Relaxed structures: TiTa4Mo

In TiTa4Mo, a fraction x of the Ti atoms was replaced by Hf. Every composition used one cell of 12 atoms with 2 of these sites, and the atoms and the lattice relaxed.

TiTa4Mo (P-1), relaxed in PBEsol (our DFT code):
{"group": "P-1", "cell": {"a": 3.209, "b": 5.357, "c": 6.547, "alpha": 107.36, "beta": 90.05, "gamma": 107.41}, "sites": [["Mo", "1b", 0, 0, 0.5], ["Ta", "2i", 0.333, 0.6657, 0.1724], ["Ta", "2i", 0.3408, 0.682, 0.6622], ["Ti", "1a", 0, 0, 0]]}

TiTa4Mo (P-1), relaxed in HSE06 (our DFT code):
{"group": "P-1", "cell": {"a": 3.218, "b": 5.387, "c": 6.681, "alpha": 107.72, "beta": 90.07, "gamma": 107.3}, "sites": [["Mo", "1b", 0, 0, 0.5], ["Ta", "2i", 0.3319, 0.6637, 0.1757], ["Ta", "2i", 0.3461, 0.6915, 0.6582], ["Ti", "1a", 0, 0, 0]]}

HfTiTa8Mo2 (P-1), relaxed in N12 (VASP):
{"group": "P-1", "cell": {"a": 5.383, "b": 6.47, "c": 7.19, "alpha": 102.82, "beta": 110.06, "gamma": 107.48}, "sites": [["Hf", "1a", 0, 0, 0], ["Mo", "2i", 0.4998, 0.2505, 0.5004], ["Ta", "2i", 0.0218, 0.3441, 0.3405], ["Ta", "2i", 0.0248, 0.8378, 0.3426], ["Ta", "2i", 0.4868, 0.5747, 0.8246], ["Ta", "2i", 0.4881, 0.0822, 0.8258], ["Ti", "1c", 0, 0.5, 0]]}

HfTiTa8Mo2 (P-1), relaxed in r2SCAN (our DFT code):
{"group": "P-1", "cell": {"a": 5.414, "b": 6.485, "c": 7.235, "alpha": 102.85, "beta": 109.25, "gamma": 107.37}, "sites": [["Hf", "1a", 0, 0, 0], ["Mo", "2i", 0.4997, 0.2502, 0.4999], ["Ta", "2i", 0.0281, 0.3466, 0.3439], ["Ta", "2i", 0.0301, 0.84, 0.3457], ["Ta", "2i", 0.482, 0.5729, 0.8226], ["Ta", "2i", 0.483, 0.0803, 0.8238], ["Ti", "1c", 0, 0.5, 0]]}

HfTiTa8Mo2 (P-1), relaxed in HSE06 (our DFT code):
{"group": "P-1", "cell": {"a": 5.412, "b": 6.478, "c": 7.249, "alpha": 102.9, "beta": 108.75, "gamma": 107.49}, "sites": [["Hf", "1a", 0, 0, 0], ["Mo", "2i", 0.4993, 0.2499, 0.4995], ["Ta", "2i", 0.0367, 0.3504, 0.3464], ["Ta", "2i", 0.0384, 0.8421, 0.3482], ["Ta", "2i", 0.479, 0.5708, 0.8209], ["Ta", "2i", 0.4807, 0.0795, 0.8219], ["Ti", "1c", 0, 0.5, 0]]}

HfTa4Mo (P-1), relaxed in PBEsol (our DFT code):
{"group": "P-1", "cell": {"a": 3.239, "b": 5.402, "c": 6.741, "alpha": 107.95, "beta": 90.14, "gamma": 107.32}, "sites": [["Hf", "1a", 0, 0, 0], ["Mo", "1b", 0, 0, 0.5], ["Ta", "2i", 0.3286, 0.6569, 0.1785], ["Ta", "2i", 0.3398, 0.6795, 0.6522]]}

HfTa4Mo (P-1), relaxed in N12 (VASP):
{"group": "P-1", "cell": {"a": 3.25, "b": 5.406, "c": 6.705, "alpha": 107.25, "beta": 90.25, "gamma": 107.41}, "sites": [["Hf", "1a", 0, 0, 0], ["Mo", "1b", 0, 0, 0.5], ["Ta", "2i", 0.3295, 0.6573, 0.1774], ["Ta", "2i", 0.3397, 0.6805, 0.6536]]}

HfTa4Mo (P-1), relaxed in r2SCAN (our DFT code):
{"group": "P-1", "cell": {"a": 3.257, "b": 5.436, "c": 6.843, "alpha": 108.17, "beta": 90.05, "gamma": 107.34}, "sites": [["Hf", "1a", 0, 0, 0], ["Mo", "1b", 0, 0, 0.5], ["Ta", "2i", 0.3276, 0.6551, 0.1799], ["Ta", "2i", 0.3417, 0.6835, 0.65]]}

HfTa4Mo (P-1), relaxed in HSE06 (our DFT code):
{"group": "P-1", "cell": {"a": 3.253, "b": 5.437, "c": 6.893, "alpha": 71.61, "beta": 89.97, "gamma": 72.62}, "sites": [["Hf", "1a", 0, 0, 0], ["Mo", "1b", 0, 0, 0.5], ["Ta", "2i", 0.3265, 0.3463, 0.1816], ["Ta", "2i", 0.3448, 0.311, 0.6472]]}
